Relaxed structures: InSnSe3

In InSnSe3, every In atom was replaced by Al, Ga or Tl. Each began in the structure of InSnSe3, and the atoms and the lattice relaxed within its symmetry.

InSnSe3 (P-31m), relaxed in r2SCAN+D3(BJ) (our DFT code):
{"group": "P-31m", "cell": {"a": 6.791, "c": 6.964}, "sites": [["In", "2c", "1/3", "2/3", 0], ["Se", "6k", 0, 0.3689, 0.259], ["Sn", "2e", 0, 0, 0.1932]]}

InSnSe3 (P-31m), relaxed in PBEsol+D3(BJ) (VASP):
{"group": "P-31m", "cell": {"a": 6.697, "c": 6.62}, "sites": [["In", "2c", "1/3", "2/3", 0], ["Se", "6k", 0, 0.3732, 0.2737], ["Sn", "2e", 0, 0, 0.203]]}

InSnSe3 (P-31m), relaxed in LDA (CP2K):
{"group": "P-31m", "cell": {"a": 6.713, "c": 6.815}, "sites": [["In", "2c", "1/3", "2/3", 0], ["Se", "6k", 0, 0.3696, 0.2645], ["Sn", "2e", 0, 0, 0.1938]]}

AlSnSe3 (P-31m), relaxed in rVV10 (our DFT code):
{"group": "P-31m", "cell": {"a": 6.696, "c": 6.801}, "sites": [["Al", "2c", "1/3", "2/3", 0], ["Se", "6k", 0, 0.3893, 0.2441], ["Sn", "2e", 0, 0, 0.202]]}

AlSnSe3 (P-31m), relaxed in PBEsol+D3(BJ) (VASP):
{"group": "P-31m", "cell": {"a": 6.488, "c": 6.491}, "sites": [["Al", "2c", "1/3", "2/3", 0], ["Se", "6k", 0, 0.3913, 0.2512], ["Sn", "2e", 0, 0, 0.2066]]}

AlSnSe3 (P-31m), relaxed in LDA (CP2K):
{"group": "P-31m", "cell": {"a": 6.498, "c": 6.714}, "sites": [["Al", "2c", "1/3", "2/3", 0], ["Se", "6k", 0, 0.3878, 0.2434], ["Sn", "2e", 0, 0, 0.1955]]}

GaSnSe3 (P-31m), relaxed in rVV10 (our DFT code):
{"group": "P-31m", "cell": {"a": 6.751, "c": 6.856}, "sites": [["Ga", "2c", "1/3", "2/3", 0], ["Se", "6k", 0, 0.3833, 0.2512], ["Sn", "2e", 0, 0, 0.2017]]}

GaSnSe3 (P-31m), relaxed in PBEsol+D3(BJ) (VASP):
{"group": "P-31m", "cell": {"a": 6.517, "c": 6.523}, "sites": [["Ga", "2c", "1/3", "2/3", 0], ["Se", "6k", 0, 0.388, 0.2557], ["Sn", "2e", 0, 0, 0.2069]]}

GaSnSe3 (P-31m), relaxed in LDA (CP2K):
{"group": "P-31m", "cell": {"a": 6.528, "c": 6.743}, "sites": [["Ga", "2c", "1/3", "2/3", 0], ["Se", "6k", 0, 0.3842, 0.2478], ["Sn", "2e", 0, 0, 0.1962]]}

TlSnSe3 (P-31m), relaxed in rVV10 (our DFT code):
{"group": "P-31m", "cell": {"a": 7.052, "c": 6.875}, "sites": [["Se", "6k", 0, 0.3586, 0.2847], ["Sn", "2e", 0, 0, 0.2034], ["Tl", "2c", "1/3", "2/3", 0]]}

TlSnSe3 (P-31m), relaxed in PBEsol+D3(BJ) (VASP):
{"group": "P-31m", "cell": {"a": 6.78, "c": 6.549}, "sites": [["Se", "6k", 0, 0.3647, 0.2909], ["Sn", "2e", 0, 0, 0.2077], ["Tl", "2c", "1/3", "2/3", 0]]}

TlSnSe3 (P-31m), relaxed in LDA (CP2K):
{"group": "P-31m", "cell": {"a": 6.813, "c": 6.726}, "sites": [["Se", "6k", 0, 0.3604, 0.2803], ["Sn", "2e", 0, 0, 0.1988], ["Tl", "2c", "1/3", "2/3", 0]]}

AlSnSe3 (P-31m), held on the lattice of InSnSe3, relaxed in r2SCAN+D3(BJ) (our DFT code):
{"group": "P-31m", "cell": {"a": 6.791, "c": 6.964}, "sites": [["Al", "2c", "1/3", "2/3", 0], ["Se", "6k", 0, 0.3816, 0.2296], ["Sn", "2e", 0, 0, 0.1925]]}

AlSnSe3 (P-31m), held on the lattice of InSnSe3, relaxed in rVV10 (our DFT code):
{"group": "P-31m", "cell": {"a": 6.936, "c": 6.929}, "sites": [["Al", "2c", "1/3", "2/3", 0], ["Se", "6k", 0, 0.3843, 0.2348], ["Sn", "2e", 0, 0, 0.1994]]}

AlSnSe3 (P-31m), held on the lattice of InSnSe3, relaxed in PBEsol+D3(BJ) (VASP):
{"group": "P-31m", "cell": {"a": 6.698, "c": 6.619}, "sites": [["Al", "2c", "1/3", "2/3", 0], ["Se", "6k", 0, 0.3862, 0.2415], ["Sn", "2e", 0, 0, 0.2037]]}

AlSnSe3 (P-31m), held on the lattice of InSnSe3, relaxed in LDA (CP2K):
{"group": "P-31m", "cell": {"a": 6.713, "c": 6.816}, "sites": [["Al", "2c", "1/3", "2/3", 0], ["Se", "6k", 0, 0.383, 0.2344], ["Sn", "2e", 0, 0, 0.1933]]}
